Relaxed structures: Y2C2IBr

In a sheet of Y2C2IBr, one Br atom in 4 was replaced by P or Cl. All runs used one cell of 24 atoms, in which the atoms and the in-plane lattice relaxed.

P substituting for Br in a sheet of Y2C2IBr, 1 in 4, relaxed in PBE (GPAW):
24
Lattice="7.7833 0 0 -3.8917 7.2267 0 0 0 19.8039" pbc="T T F"
I 1.929 2.123 6.531
I 5.854 2.123 6.531
I 3.892 5.738 6.523
I 0 5.754 6.544
Y 3.892 0.981 8.616
Y 0 0.922 8.669
Y -1.954 4.554 8.652
Y 1.954 4.554 8.652
C 0 3.101 9.629
C 3.892 3.097 9.658
C -1.946 6.635 9.707
C 1.946 6.635 9.707
C 2 0.579 10.331
C 5.783 0.579 10.331
C 3.892 4.217 10.347
C 0 4.2 10.351
Y 0 6.289 11.445
Y 1.894 2.587 11.547
Y 5.89 2.587 11.547
Y 3.892 6.304 11.547
P 0 1.419 12.936
Br 3.892 1.502 13.315
Br -1.921 5.121 13.284
Br 1.921 5.121 13.284
